Relaxed structures: Ca2ZnGe2O7

In Ca2ZnGe2O7, every Ca atom was replaced by Mg, Cd or Pb. Each began in the structure of Ca2ZnGe2O7, and the atoms and the lattice relaxed within its symmetry.

Ca2ZnGe2O7 (P-421m), unstable to distortion according to a learned potential, relaxed in r2SCAN (VASP):
{"group": "P-42_1m", "cell": {"a": 7.972, "c": 5.166}, "sites": [["Ca", "4e", 0.1658, 0.6658, 0.5079], ["Ge", "4e", 0.145, 0.355, 0.0563], ["O", "2c", 0, 0.5, 0.2009], ["O", "4e", 0.1394, 0.3606, 0.7227], ["O", "8f", 0.086, 0.1734, 0.2253], ["Zn", "2a", 0, 0, 0]]}

Ca2ZnGe2O7 (P-421m), unstable to distortion according to a learned potential, relaxed in PBEsol (GPAW):
{"group": "P-42_1m", "cell": {"a": 7.961, "c": 5.165}, "sites": [["Ca", "4e", 0.1655, 0.6655, 0.5101], ["Ge", "4e", 0.1457, 0.3543, 0.0551], ["O", "2c", 0, 0.5, 0.2061], ["O", "4e", 0.1391, 0.3609, 0.7177], ["O", "8f", 0.0874, 0.1708, 0.2278], ["Zn", "2a", 0, 0, 0]]}

Mg2ZnGe2O7 (P-421m), unstable to distortion according to a learned potential, relaxed in PBEsol (GPAW):
{"group": "P-42_1m", "cell": {"a": 7.732, "c": 5.017}, "sites": [["Ge", "4e", 0.1501, 0.3499, 0.0776], ["Mg", "4e", 0.1873, 0.6873, 0.4874], ["O", "2c", 0, 0.5, 0.2382], ["O", "4e", 0.1546, 0.3454, 0.7326], ["O", "8f", 0.0956, 0.1603, 0.2565], ["Zn", "2a", 0, 0, 0]]}

Cd2ZnGe2O7 (P-421m), unstable to distortion according to a learned potential, relaxed in PBEsol (GPAW):
{"group": "P-42_1m", "cell": {"a": 8.041, "c": 5.058}, "sites": [["Cd", "4e", 0.1473, 0.6473, 0.5646], ["Ge", "4e", 0.1449, 0.3551, 0.0724], ["O", "2c", 0, 0.5, 0.2369], ["O", "4e", 0.1283, 0.3717, 0.7284], ["O", "8f", 0.0974, 0.1647, 0.2303], ["Zn", "2a", 0, 0, 0]]}

Pb2ZnGe2O7 (P-421m), relaxed in PBEsol (GPAW):
{"group": "P-42_1m", "cell": {"a": 8.21, "c": 5.404}, "sites": [["Ge", "4e", 0.1464, 0.3536, 0.0401], ["O", "2c", 0, 0.5, 0.1489], ["O", "4e", 0.1523, 0.3477, 0.7165], ["O", "8f", 0.0898, 0.1737, 0.2044], ["Pb", "4e", 0.1731, 0.6731, 0.5109], ["Zn", "2a", 0, 0, 0]]}

Pb2ZnGe2O7 (P-421m), held on the lattice of Ca2ZnGe2O7, relaxed in r2SCAN (VASP):
{"group": "P-42_1m", "cell": {"a": 7.972, "c": 5.166}, "sites": [["Ge", "4e", 0.1528, 0.3472, 0.0442], ["O", "2c", 0, 0.5, 0.1099], ["O", "4e", 0.1703, 0.3297, 0.7161], ["O", "8f", 0.0833, 0.1742, 0.2223], ["Pb", "4e", 0.1577, 0.6577, 0.5112], ["Zn", "2a", 0, 0, 0]]}

Pb2ZnGe2O7 (P-421m), held on the lattice of Ca2ZnGe2O7, relaxed in PBEsol (GPAW):
{"group": "P-42_1m", "cell": {"a": 7.961, "c": 5.165}, "sites": [["Ge", "4e", 0.1535, 0.3465, 0.0435], ["O", "2c", 0, 0.5, 0.1234], ["O", "4e", 0.1665, 0.3335, 0.7097], ["O", "8f", 0.0838, 0.1716, 0.2248], ["Pb", "4e", 0.1578, 0.6578, 0.5106], ["Zn", "2a", 0, 0, 0]]}
